Relaxed structures: MnFe2Pt2Ni

In MnFe2Pt2Ni, one Pt atom in 16 was replaced by Al or Ag. All runs used one cell of 48 atoms, in which the atoms and the lattice relaxed.

MnFe2Pt2Ni (P2/m), spin-polarized, relaxed in r2SCAN:
{"group": "P2/m", "cell": {"a": 2.801, "b": 2.802, "c": 10.199, "beta": 90.01}, "sites": [["Fe", "2m", 0.0001, 0, 0.1452], ["Mn", "1c", 0, 0, 0.5], ["Ni", "1e", 0.5, 0.5, 0], ["Pt", "2n", 0.4999, 0.5, 0.3144]]}

MnFe2Pt2Ni (started in P2/m), spin-polarized, relaxed in PBEsol:
{"group": "P4/mmm", "cell": {"a": 2.689, "c": 10.527}, "sites": [["Fe", "2g", 0, 0, 0.1482], ["Mn", "1b", 0, 0, 0.5], ["Ni", "1c", 0.5, 0.5, 0], ["Pt", "2h", 0.5, 0.5, 0.3203]]}

Al substituting for Pt in MnFe2Pt2Ni (P2/m), 1 in 16, spin-polarized, relaxed in r2SCAN:
48
Lattice="-5.5446 -5.5428 -0.0001 5.5445 -5.5428 -0.0007 -0.0006 -2.7706 10.3868" pbc="T T T"
Ni 1.386 -9.701 0.031
Ni 1.386 -6.907 0.006
Ni -1.366 -4.158 -0.001
Ni 1.385 -4.157 0.015
Ni 4.137 -4.158 -0.001
Ni 1.386 -1.407 0
Fe -0.021 -11.107 1.475
Fe -2.774 -8.314 1.54
Fe -0.022 -8.294 1.473
Fe 2.794 -8.294 1.473
Fe -2.752 -5.564 1.475
Fe -0.001 -5.542 1.54
Fe 2.772 -5.542 1.54
Fe 0.001 -2.771 1.54
Al 1.386 -9.699 3.224
Pt -1.299 -9.699 3.278
Pt 1.386 -7.016 3.277
Pt -1.386 -6.928 3.29
Pt 4.159 -6.928 3.29
Pt -4.158 -6.841 3.279
Pt -1.472 -4.156 3.278
Pt 1.386 -4.157 3.286
Mn -0.011 -11.094 5.228
Mn -2.771 -8.314 5.187
Mn -0.01 -8.305 5.229
Mn 2.783 -8.305 5.228
Mn -2.761 -5.551 5.228
Mn -0.001 -5.542 5.187
Mn 2.774 -5.542 5.187
Mn -0.001 -2.771 5.187
Pt -1.386 -9.699 7.108
Pt 1.387 -9.7 7.095
Pt -4.158 -6.928 7.103
Pt -1.386 -6.927 7.114
Pt 1.387 -6.926 7.101
Pt 4.16 -6.927 7.113
Pt -1.384 -4.156 7.108
Pt 1.387 -4.155 7.092
Fe 0.007 -11.088 8.873
Fe -2.782 -8.31 8.87
Fe 0.002 -8.316 8.865
Fe 2.766 -8.316 8.865
Fe -2.782 -5.546 8.874
Fe 0.001 -5.542 8.863
Fe 2.767 -5.542 8.863
Fe 0.006 -2.767 8.871
Ni -1.389 -9.699 10.371
Ni -1.386 -4.156 10.371

Al substituting for Pt in MnFe2Pt2Ni (P2/m), 1 in 16, spin-polarized, relaxed in PBEsol:
48
Lattice="-5.3468 -5.347 0.0001 5.3468 -5.347 0 -0.0001 -2.6736 10.6107" pbc="T T T"
Ni 1.337 -9.359 0.022
Ni 1.337 -6.667 0.002
Ni 1.337 -4.009 0.013
Ni 1.337 -1.352 0
Fe -0.023 -10.717 1.544
Fe -0.024 -7.998 1.542
Fe 2.697 -7.998 1.542
Fe -2.65 -5.37 1.544
Fe -2.673 -8.019 1.592
Fe -0.001 -5.347 1.592
Fe 2.675 -5.347 1.592
Fe -0.001 -2.673 1.592
Pt -1.262 -9.357 3.403
Al 1.337 -9.357 3.356
Pt 1.337 -6.758 3.402
Pt -1.337 -6.684 3.413
Pt 4.01 -6.684 3.413
Pt -4.01 -6.609 3.403
Pt -1.411 -4.01 3.403
Pt 1.337 -4.01 3.407
Mn -0.006 -10.698 5.333
Mn -2.672 -8.02 5.301
Mn -0.006 -8.016 5.333
Mn 2.679 -8.016 5.333
Mn -2.668 -5.351 5.333
Mn -0.002 -5.347 5.3
Mn 2.675 -5.347 5.3
Mn -0.001 -2.673 5.301
Pt -1.335 -9.357 7.208
Pt 1.337 -9.358 7.205
Pt -4.01 -6.682 7.206
Pt -1.337 -6.684 7.211
Pt 1.337 -6.685 7.2
Pt 4.011 -6.684 7.211
Pt -1.339 -4.01 7.208
Pt 1.337 -4.009 7.199
Fe 0.007 -10.698 9.041
Fe -2.681 -8.017 9.038
Fe 0.003 -8.021 9.031
Fe 2.67 -8.021 9.031
Fe -2.681 -5.351 9.041
Fe 0.003 -5.347 9.029
Fe 2.67 -5.347 9.029
Fe 0.007 -2.67 9.038
Ni -1.338 -9.357 10.601
Ni -1.321 -6.684 10.608
Ni 3.994 -6.684 10.608
Ni -1.335 -4.01 10.601

Ag substituting for Pt in MnFe2Pt2Ni (P2/m), 1 in 16, spin-polarized, relaxed in r2SCAN:
48
Lattice="-5.6145 -5.6141 -0.0005 5.6145 -5.614 -0.0005 0 -2.806 10.1976" pbc="T T T"
Ni 1.404 -9.824 0.024
Ni 1.404 -7.013 0
Ni 1.404 -4.211 0.002
Ni 1.404 -1.408 0
Fe -0.02 -11.246 1.452
Fe -2.805 -8.42 1.479
Fe -0.02 -8.403 1.452
Fe 2.828 -8.403 1.452
Fe -2.787 -5.632 1.453
Fe -0.002 -5.615 1.48
Fe 2.81 -5.615 1.48
Fe -0.002 -2.806 1.48
Pt -1.398 -9.824 3.197
Ag 1.403 -9.824 3.241
Pt -4.211 -7.011 3.196
Pt -1.404 -7.017 3.211
Pt 1.403 -7.023 3.196
Pt 4.211 -7.017 3.211
Pt -1.409 -4.21 3.198
Pt 1.403 -4.21 3.202
Mn -0.028 -11.254 5.124
Mn -2.81 -8.424 5.097
Mn -0.027 -8.394 5.124
Mn 2.834 -8.394 5.124
Mn -2.78 -5.64 5.124
Mn 0.003 -5.61 5.097
Mn 2.804 -5.61 5.097
Mn 0.002 -2.81 5.097
Pt -1.406 -9.824 6.998
Pt 1.403 -9.824 6.961
Pt -4.211 -7.019 6.99
Pt -1.404 -7.017 7.009
Pt 1.403 -7.015 6.991
Pt 4.211 -7.017 7.009
Pt -1.402 -4.21 6.998
Pt 1.403 -4.21 6.988
Fe 0.013 -11.227 8.717
Fe -2.816 -8.417 8.72
Fe 0.007 -8.426 8.716
Fe 2.8 -8.426 8.716
Fe -2.82 -5.613 8.718
Fe 0.004 -5.611 8.719
Fe 2.803 -5.611 8.719
Fe 0.01 -2.803 8.72
Ni -1.402 -9.823 10.183
Ni -1.398 -7.017 10.188
Ni 4.206 -7.017 10.188
Ni -1.404 -4.209 10.183

Ag substituting for Pt in MnFe2Pt2Ni (P2/m), 1 in 16, spin-polarized, relaxed in PBEsol:
48
Lattice="-5.3815 -5.3822 0 5.3815 -5.3822 -0.0001 -0.0002 -2.691 10.5401" pbc="T T T"
Ni 1.345 -9.418 0.027
Ni 1.345 -6.724 0.001
Ni 1.345 -4.038 0.002
Ni 1.345 -1.349 -0.001
Fe -0.028 -10.79 1.538
Fe -0.028 -8.047 1.539
Fe 2.718 -8.047 1.539
Fe -2.663 -5.408 1.538
Fe -2.687 -8.072 1.559
Fe -0.004 -5.384 1.559
Fe 2.694 -5.384 1.559
Fe -0.004 -2.689 1.559
Pt -1.347 -9.419 3.373
Ag 1.345 -9.419 3.38
Pt -4.036 -6.729 3.372
Pt -1.345 -6.728 3.379
Pt 1.345 -6.727 3.372
Pt 4.036 -6.728 3.379
Pt -1.344 -4.037 3.373
Pt 1.345 -4.037 3.371
Mn -0.022 -10.784 5.292
Mn -2.691 -8.075 5.272
Mn -0.022 -8.053 5.292
Mn 2.713 -8.053 5.292
Mn -2.669 -5.402 5.292
Mn 0 -5.381 5.272
Mn 2.691 -5.381 5.272
Mn 0 -2.692 5.272
Pt 1.346 -9.419 7.145
Pt -1.346 -9.419 7.172
Pt -4.036 -6.729 7.164
Pt -1.345 -6.728 7.18
Pt 1.346 -6.727 7.165
Pt 4.036 -6.728 7.18
Pt -1.344 -4.037 7.172
Pt 1.346 -4.036 7.166
Fe 0.012 -10.767 8.979
Fe -2.701 -8.068 8.982
Fe 0.006 -8.077 8.975
Fe 2.684 -8.077 8.975
Fe -2.704 -5.384 8.979
Fe 0.004 -5.381 8.978
Fe 2.686 -5.381 8.978
Fe 0.009 -2.686 8.982
Ni -1.345 -9.419 10.524
Ni -1.342 -6.728 10.533
Ni 4.032 -6.728 10.532
Ni -1.347 -4.036 10.524
